Computed properties of Nb6InSi (Pm-3)

This crystal was modelled from Nb6InSn (Pm-3; itself made from Nb3Sn by substitution) by replacing Sn by Si.

How was it computed?
We optimised the atoms and lattice with plane-wave PBEsol in VASP, keeping the symmetry. For comparison we relaxed it with the machine-learned potential MACE-MPA-0.

Computing times, on virtual CPUs of a shared server
Method | k-points | One run
PBEsol (VASP) | 8×8×8 | 2.8 min on 1 CPU
MACE-MPA-0 | n/a | under 1 s on 1 CPU
One run is the wall time to compute the 8-atom cell from scratch, at fixed geometry with those k-points, plus any analysis of its bands, orbitals and charges, which differs between methods.

The density of states is a broadened average over interpolated bands, and can be 20% or more from the value at the Fermi level itself.

Where are the atoms?
The crystal is cubic, Pm-3 (No. 200), with a = 5.161 Å. Its sites are Nb 6g (0, 0.240, 1/2); In 1b (1/2, 1/2, 1/2); Si 1a (0, 0, 0).

What does the calculation predict?
Formation energy (eV/atom): PBEsol gives −0.197, MACE-MPA-0 gives −0.180
Volume per atom (Å³): PBEsol gives 17.19, MACE-MPA-0 gives 17.87
Bulk modulus (GPa): MACE-MPA-0 gives 144
Density of states at E_F (states/eV per atom): PBEsol gives 1.28

It has no band gap in PBEsol, and the states at the Fermi level are mainly Nb d.

What is known of its stability?
At 0 K, MACE-MPA-0 finds no imaginary vibration in a supercell of 64 atoms.